Orthorhombic InAl6P5As2 from first principles

The starting structure is that of AlP (F-43m), with 1/7 of the Al replaced by In and 2/7 of the P replaced by As in one ordered arrangement.

How was it computed?
VASP relaxed the cell in PBEsol, with PBE PAW potentials (Al, P, As, In_d), a 500 eV cutoff, Gaussian smearing of 0.02 eV. A copy was also relaxed with the machine-learned potential MACE-MPA-0.

Computing times, on virtual CPUs of a shared server
Method | k-points | One run
PBEsol (VASP) | 6×6×6 | 3.5 min on 2 CPUs
rSCAN (VASP) | 6×6×6 | 13 min on 4 CPUs
PBEsol0 (VASP) | 3×3×3 | 6.7 min on 6 CPUs
MACE-MPA-0 | n/a | under 1 s on 1 CPU
One run is the wall time to compute the 14-atom cell from scratch, at fixed geometry with those k-points, plus any analysis of its bands, orbitals and charges, which differs between methods.

The formation energy's elemental references include orthorhombic P.

Where are the atoms?
The crystal is orthorhombic (Imm2). Its primitive cell in fractional coordinates:
a, b, c = 3.948, 3.955, 19.734 Å; α, β, γ = 95.75°, 84.26°, 90°
Al 0.0007 0.9993 0.9985
Al 0.4324 0.5676 0.1353
Al 0.8638 0.1362 0.2724
Al 0.7113 0.2887 0.5774
Al 0.1376 0.8624 0.7248
Al 0.5691 0.4309 0.8618
P 0.9666 0.5334 0.0668
P 0.3981 0.1019 0.2037
P 0.245 0.255 0.5099
P 0.1034 0.3966 0.7933
P 0.535 0.965 0.9301
As 0.8275 0.6725 0.3449
As 0.6745 0.8255 0.651
In 0.285 0.715 0.43

In has 2 As at 2.58 and 2 P at 2.52 Å.

What is known of its stability?
At 0 K, MACE-MPA-0 finds no imaginary vibration in a supercell of 56 atoms.

What does the calculation predict?
Method | Formation energy (eV/atom) | Bulk modulus (GPa)
PBEsol | −0.475 | n/a
MACE-MPA-0 | −0.532 | 88